Relaxed structures: Zn4SSe3

In Zn4SSe3, every Zn atom was replaced by Cd or Hg. Each began in the structure of Zn4SSe3, and the atoms and the lattice relaxed within its symmetry.

Zn4SSe3 (P-4m2), relaxed in r2SCAN (our DFT code):
{"group": "P-4m2", "cell": {"a": 3.959, "c": 11.184}, "sites": [["S", "1a", 0, 0, 0], ["Se", "1d", 0, 0, 0.5], ["Se", "2f", 0.5, 0.5, 0.2435], ["Zn", "2g", 0, 0.5, 0.3716], ["Zn", "2g", 0, 0.5, 0.8848]]}

Zn4SSe3 (P-4m2), relaxed in SG4 (VASP):
{"group": "P-4m2", "cell": {"a": 3.939, "c": 11.118}, "sites": [["S", "1a", 0, 0, 0], ["Se", "1d", 0, 0, 0.5], ["Se", "2f", 0.5, 0.5, 0.2433], ["Zn", "2g", 0, 0.5, 0.3716], ["Zn", "2g", 0, 0.5, 0.8852]]}

Cd4SSe3 (P-4m2), relaxed in r2SCAN (our DFT code):
{"group": "P-4m2", "cell": {"a": 4.295, "c": 12.121}, "sites": [["Cd", "2g", 0, 0.5, 0.3717], ["Cd", "2g", 0, 0.5, 0.8843], ["S", "1a", 0, 0, 0], ["Se", "1d", 0, 0, 0.5], ["Se", "2f", 0.5, 0.5, 0.2436]]}

Cd4SSe3 (P-4m2), relaxed in SG4 (VASP):
{"group": "P-4m2", "cell": {"a": 4.264, "c": 12.039}, "sites": [["Cd", "2g", 0, 0.5, 0.3717], ["Cd", "2g", 0, 0.5, 0.8845], ["S", "1a", 0, 0, 0], ["Se", "1d", 0, 0, 0.5], ["Se", "2f", 0.5, 0.5, 0.2435]]}

Hg4SSe3 (P-4m2), relaxed in r2SCAN (our DFT code):
{"group": "P-4m2", "cell": {"a": 4.328, "c": 12.236}, "sites": [["Hg", "2g", 0, 0.5, 0.3717], ["Hg", "2g", 0, 0.5, 0.8844], ["S", "1a", 0, 0, 0], ["Se", "1d", 0, 0, 0.5], ["Se", "2f", 0.5, 0.5, 0.2437]]}
